Relaxed structures: ScNbGa2Sb2

In ScNbGa2Sb2, a fraction x of the Ga atoms was replaced by Al. Every composition used one cell of 12 atoms with 4 of these sites, and the atoms and the lattice relaxed.

ScNbGa2Sb2 (Pm), relaxed in PBEsol (VASP):
{"group": "Pm", "cell": {"a": 3.937, "b": 3.924, "c": 7.78, "beta": 104.65}, "sites": [["Ga", "1a", 0.2479, 0, 0.4961], ["Ga", "1a", 0.5761, 0, 0.1512], ["Nb", "1a", 0.8874, 0, 0.7752], ["Sb", "1b", 0.444, 0.5, 0.8883], ["Sb", "1b", 0.7461, 0.5, 0.4928], ["Sc", "1b", 0.0985, 0.5, 0.1964]]}

ScNbAl2Sb2 (Pm), relaxed in PBEsol (VASP):
{"group": "Pm", "cell": {"a": 3.945, "b": 3.971, "c": 7.647, "beta": 104.94}, "sites": [["Al", "1a", 0.4216, 0, 0.8435], ["Al", "1a", 0.754, 0, 0.5082], ["Nb", "1a", 0.1108, 0, 0.221], ["Sb", "1b", 0.2542, 0.5, 0.5087], ["Sb", "1b", 0.5551, 0.5, 0.1098], ["Sc", "1b", 0.9043, 0.5, 0.8088]]}
